SiPtO4 (Cmmm)

SiPtO4 was derived from SnPtO4 (Cmmm) by replacing Sn by Si.

The geometry is from r2SCAN (VASP, 520 eV cutoff) under symmetry constraints. Single-point runs followed with the hybrid HSE06 (VASP). Values from PBEsol (Quantum ESPRESSO) and the machine-learned potential MACE-MPA-0 follow a separate relaxation.

Computing times, on virtual CPUs of a shared Intel Xeon server
Method | k-points | One run
r2SCAN (VASP) | 8×8×12 | not given
r2SCAN (GPAW) | 8×8×12 | 2.6 min on 6 CPUs
PBEsol (Quantum ESPRESSO) | 8×8×12 | not given
HSE06 (VASP) | 5×5×7 | not given
MACE-MPA-0 | n/a | under 1 s on 1 CPU
One run is the wall time to compute the 6-atom cell from scratch, at fixed geometry with those k-points, plus any analysis of its bands, orbitals and charges, which differs between methods.

Spin-orbit coupling is left out of the properties listed below, though the crystal holds Pt.

The crystal is orthorhombic (Cmmm). Its primitive cell in POSCAR format:
SiPtO4
1.0
3.1181 -3.1016 0
3.1181 3.1016 0
0 0 2.911
O Si Pt
4 1 1
Direct
0.3221 0.3221 0
0.6779 0.6779 0
0.7835 0.2165 0.5
0.2165 0.7835 0.5
0.5 0.5 0.5
0 0 0

Si has 6 O at 1.76 to 1.83 Å; Pt has 6 O at 1.98 to 2.01 Å.

Band gap (eV): r2SCAN gives 0.37, HSE06 gives 1.77, PBEsol gives 0.03
Formation energy (eV/atom): r2SCAN gives −1.668, PBEsol gives −1.585, MACE-MPA-0 gives −1.587
Volume per atom (Å³): r2SCAN gives 9.38, PBEsol gives 9.29, MACE-MPA-0 gives 9.71
Harmonic-mean electron mass (m_e): r2SCAN gives 0.354
Harmonic-mean hole mass (m_e): r2SCAN gives 1.36
Highest TO phonon at Γ (cm⁻¹): PBEsol gives 853, MACE-MPA-0 gives 799

In r2SCAN the gap is direct; the valence edge is mainly O p and Pt d; the conduction edge is mainly Pt d. In GPAW, r2SCAN gives a band gap of 0.48 eV.

At 0 K, PBEsol finds it unstable against strain.